Tetragonal Zr2CrZn from first principles

The starting structure is a calculated one from the Alexandria database (agm003799603).

How was it computed?
Our DFT code relaxed the cell in r2SCAN, with our DFT code's soft PAW datasets, plane waves to 500 eV, Gaussian smearing of 0.1 eV. That geometry also served for the hybrid HSE06 (our DFT code). A copy was also relaxed with PBEsol (our DFT code) and the machine-learned potential PET-OMat-S.

Computing times, on virtual CPUs of a shared AMD EPYC server
Method | k-points | One run
r2SCAN (our DFT code) | 11×11×5 | 31 s on 1 CPU
r2SCAN (VASP) | 11×11×5 | not given
PBEsol (our DFT code) | 11×11×5 | 22 s on 1 CPU
r2SCAN+rVV10 (our DFT code) | 11×11×5 | 20 s on 1 CPU
r2SCAN+SOC (VASP) | 11×11×5 | not given
HSE06 (our DFT code) | 10×10×5 | 31 s on 4 CPUs
PET-OMat-S | n/a | under 1 s on 1 CPU
PBEsol+DMFT (w2dynamics) | 10×10×6 | not given
One run is the wall time to compute the 4-atom cell from scratch, at fixed geometry with those k-points, plus any analysis of its bands, orbitals and charges, which differs between methods. DMFT's k-points and times are for primitive cells, which can have fewer atoms, and one run covers its bands and all the iterations of its loop.

The properties listed below are for a state with no moment on Cr. The Fermi velocity is from interpolated bands, which at times puts it 10 to 20% too low. HSE06 tends to make a metal's bands too wide and its moments too large, so a GGA is often nearer to measurement. The density of states is a broadened average over interpolated bands, and can be 20% or more from the value at the Fermi level itself. A review of the runs doubts the formation energy from r2SCAN (our DFT code), r2SCAN+rVV10 (our DFT code), r2SCAN+SOC (VASP) and HSE06 (our DFT code), as a missing or small moment may come from starting with too little spin, or none.

Where are the atoms?
The crystal is tetragonal (P4/mmm). Its primitive cell in extended XYZ format, in Å:
4
Lattice="3.2999 0 0 0 3.2999 0 0 0 6.4992" pbc="T T T"
Cr 1.65 1.65 0
Zn 1.65 1.65 3.25
Zr 0 0 1.525
Zr 0 0 4.974

What does the calculation predict?
Property | r2SCAN | HSE06 | PBEsol | PET-OMat-S
Formation energy (eV/atom) | 0.013 | n/a | −0.048 | −0.056
Volume per atom (Å³) | 17.69 | n/a | 17.12 | 18.02
Bulk modulus (GPa) | n/a | n/a | 128 | 104
Density of states at E_F (states/eV per atom) | 1.06 | 0.80 | 1.06 | n/a
Shear modulus (GPa) | n/a | n/a | 33 | 28
Debye temperature from elasticity (K) | n/a | n/a | 277 | 258
Highest phonon at Γ (cm⁻¹) | n/a | n/a | 226 | 216
Mean Fermi velocity (10⁵ m/s) | 3.0 | 3.8 | 2.9 | n/a

It has no band gap in r2SCAN, and the states at the Fermi level are mainly Cr d and Zr d. It has none in HSE06 either. Dynamical mean-field theory (PBEsol+DMFT in w2dynamics; U = 4.5 eV and J = 0.7 eV on Cr d) describes the paramagnet at 600 K. Such results depend on U and J. The paramagnet is a Fermi liquid. It has a mass enhancement of 1.4 and unscreened d moments of up to 0.8 μB.

What is known of its stability?
At 0 K, PBEsol finds no imaginary vibration at the zone centre.